Relaxed structures: BaGe2

In BaGe2, every Ge atom was replaced by Ga or Sn. Each began in the structure of BaGe2, and the atoms and the lattice relaxed within its symmetry.

BaGe2 (P-3m1), relaxed in GAM (VASP):
{"group": "P-3m1", "cell": {"a": 4.382, "c": 5.532}, "sites": [["Ba", "1a", 0, 0, 0], ["Ge", "2d", "1/3", "2/3", 0.415]]}

BaGe2 (P-3m1), relaxed in rev-vdW-DF2 (VASP):
{"group": "P-3m1", "cell": {"a": 4.268, "c": 5.288}, "sites": [["Ba", "1a", 0, 0, 0], ["Ge", "2d", "1/3", "2/3", 0.4108]]}

BaGe2 (P-3m1), relaxed in r2SCAN+rVV10 (VASP):
{"group": "P-3m1", "cell": {"a": 4.223, "c": 5.327}, "sites": [["Ba", "1a", 0, 0, 0], ["Ge", "2d", "1/3", "2/3", 0.4136]]}

BaGe2 (P-3m1), relaxed in HSE12s (our DFT code):
{"group": "P-3m1", "cell": {"a": 4.227, "c": 5.391}, "sites": [["Ba", "1a", 0, 0, 0], ["Ge", "2d", "1/3", "2/3", 0.4138]]}

BaGa2 (P6/mmm), relaxed in GAM (VASP):
{"group": "P6/mmm", "cell": {"a": 4.565, "c": 5.306}, "sites": [["Ba", "1a", 0, 0, 0], ["Ga", "2d", "1/3", "2/3", 0.5]]}

BaGa2 (P6/mmm), relaxed in rev-vdW-DF2 (VASP):
{"group": "P6/mmm", "cell": {"a": 4.418, "c": 5.063}, "sites": [["Ba", "1a", 0, 0, 0], ["Ga", "2d", "1/3", "2/3", 0.5]]}

BaGa2 (P6/mmm), relaxed in HSE12s (our DFT code):
{"group": "P6/mmm", "cell": {"a": 4.443, "c": 5.16}, "sites": [["Ba", "1a", 0, 0, 0], ["Ga", "2d", "1/3", "2/3", 0.5]]}

BaSn2 (P-3m1), relaxed in r2SCAN (our DFT code):
{"group": "P-3m1", "cell": {"a": 4.706, "c": 5.62}, "sites": [["Ba", "1a", 0, 0, 0], ["Sn", "2d", "1/3", "2/3", 0.3972]]}

BaSn2 (P-3m1), relaxed in GAM (VASP):
{"group": "P-3m1", "cell": {"a": 4.871, "c": 5.76}, "sites": [["Ba", "1a", 0, 0, 0], ["Sn", "2d", "1/3", "2/3", 0.396]]}

BaSn2 (P-3m1), relaxed in rev-vdW-DF2 (VASP):
{"group": "P-3m1", "cell": {"a": 4.726, "c": 5.481}, "sites": [["Ba", "1a", 0, 0, 0], ["Sn", "2d", "1/3", "2/3", 0.3931]]}

BaSn2 (P-3m1), relaxed in r2SCAN+rVV10 (VASP):
{"group": "P-3m1", "cell": {"a": 4.687, "c": 5.56}, "sites": [["Ba", "1a", 0, 0, 0], ["Sn", "2d", "1/3", "2/3", 0.3965]]}

BaSn2 (P-3m1), relaxed in HSE06 (our DFT code):
{"group": "P-3m1", "cell": {"a": 4.689, "c": 5.623}, "sites": [["Ba", "1a", 0, 0, 0], ["Sn", "2d", "1/3", "2/3", 0.3977]]}

BaSn2 (P-3m1), relaxed in HSE12s (our DFT code):
{"group": "P-3m1", "cell": {"a": 4.687, "c": 5.64}, "sites": [["Ba", "1a", 0, 0, 0], ["Sn", "2d", "1/3", "2/3", 0.3984]]}
